Crystal record: Zr4MnAs (P4/mcc)

The starting structure is that of Hf4CoP (P4/mcc), with Co replaced by Mn, Hf replaced by Zr, and P replaced by As.

Method
VASP relaxed the atoms and the lattice in PBE, with PBE PAW potentials (Mn_pv, As, Zr_sv), a 520 eV cutoff, Gaussian smearing of 0.1 eV and 5×4×2 k-points along the computed cell's own vectors. The spins are collinear and spin–orbit coupling is left out, so no moment has an orbital part. An atom's moment is the part within a sphere round it, so the atoms' moments needn't add up to the cell's. In a test, such moments on V to Ni lay typically 0.2 to 0.4 μB from measured ordered moments. In a test, a search of spin orders like the one below ended with antiparallel spins for three in four known antiferromagnets, and with parallel ones for seven in eight ferromagnets.

Computing times, on virtual CPUs of a shared Intel Xeon server
Method | k-points | Work | Runs | Total CPU time
PBE (VASP) | 5×4×2 | 1 cell of 24 atoms, relaxed | 8 | 10 h
A total includes any relaxation, mostly from another method's geometry, and further runs for band edges, spin states, other properties or references, whose cells and meshes can differ.

The PBE formation energy is against the pure elements, each relaxed by the same method, and has no fitted corrections. In a test on known compounds, such values lay typically 0.05 eV per atom from measured enthalpies, and over 0.18 in one case of ten. It doesn't show whether the crystal is stable against other compounds.

Structure
The crystal is tetragonal (P4/mcc). Its 24-atom cell in JSON:
{"lattice_angstrom": [[0.0, 0.0, 5.6177], [6.5011, 0.0, 0.0], [0.0, 13.0023, 0.0]], "species": ["Mn", "Mn", "Mn", "Mn", "As", "As", "As", "As", "Zr", "Zr", "Zr", "Zr", "Zr", "Zr", "Zr", "Zr", "Zr", "Zr", "Zr", "Zr", "Zr", "Zr", "Zr", "Zr"], "fractional": [[0.25, 0.0, 0.0], [0.75, 0.0, 0.0], [0.25, 0.0, 0.5], [0.75, 0.0, 0.5], [0.25, 0.5, 0.25], [0.75, 0.5, 0.25], [0.25, 0.5, 0.75], [0.75, 0.5, 0.75], [0.5, 0.1539, 0.3379], [0.5, 0.8461, 0.1621], [0.5, 0.6757, 0.4231], [0.5, 0.3243, 0.0769], [0.0, 0.1539, 0.1621], [0.0, 0.8461, 0.3379], [0.0, 0.6757, 0.0769], [0.0, 0.3243, 0.4231], [0.5, 0.1539, 0.8379], [0.5, 0.8461, 0.6621], [0.5, 0.6757, 0.9231], [0.5, 0.3243, 0.5769], [0.0, 0.1539, 0.6621], [0.0, 0.8461, 0.8379], [0.0, 0.6757, 0.5769], [0.0, 0.3243, 0.9231]]}

Spin moments in μB, in the same order of atoms:
PBE: 1.32 1.32 −1.32 −1.32 0.00 0.00 0.00 0.00 0.13 −0.13 0.08 −0.08 −0.13 0.13 −0.08 0.08 −0.13 0.13 −0.08 0.08 0.13 −0.13 0.08 −0.08

Results
Property | Method and value
Net spin moment of the 24-atom cell | PBE gives 0.00 μB
Formation energy | PBE gives −0.444 eV/atom
Volume | PBE gives 19.79 Å³ per atom

In PBE the state given has antiparallel spins that cancel, and no gap or one of under 0.1 eV. Its spins started with sizes of 4 μB on Mn. The cell was doubled to hold this order. The crystal was first relaxed from a start with parallel spins, and two other patterns of signs were then tried at that geometry. The lower lay 5 meV per atom of Mn below the first state, so it was relaxed in its turn and is the one given. The first had parallel spins, with a net moment of 2.90 μB for this cell. So small a difference leaves the true order open. The relaxation kept the symmetry of the atoms and their starting spins. Any distortions of under 0.02 Å were then averaged out.